Relaxed structures from a DFT study of Si (Fd-3m) with In on 1.85% of the Si sites (9.2×10²⁰ cm⁻³); periodic array of neutral dopants, at the undoped r2SCAN lattice

They can include metastable forms, forms that only their symmetry keeps from distorting, and reference structures, such as a clean host or a free molecule. Many lattices were held, and may come from another functional.

A doped cell (InSi53), relaxed in r2SCAN on the undoped crystal's lattice:
{"group": "F-43m", "cell": {"a": 16.333}, "sites": [["In", "4b", 0, 0, 0.5], ["Si", "4c", 0.25, 0.25, 0.25], ["Si", "16e", 0.0833, 0.0833, 0.9167], ["Si", "16e", 0.0888, 0.0888, 0.5888], ["Si", "16e", 0.1666, 0.1666, 0.1666], ["Si", "16e", 0.1667, 0.1667, 0.8333], ["Si", "24f", 0, 0, 0.1666], ["Si", "24g", 0.0831, 0.25, 0.75], ["Si", "48h", 0.0002, 0.1675, 0.6675], ["Si", "48h", 0.0832, 0.0832, 0.2501]]}
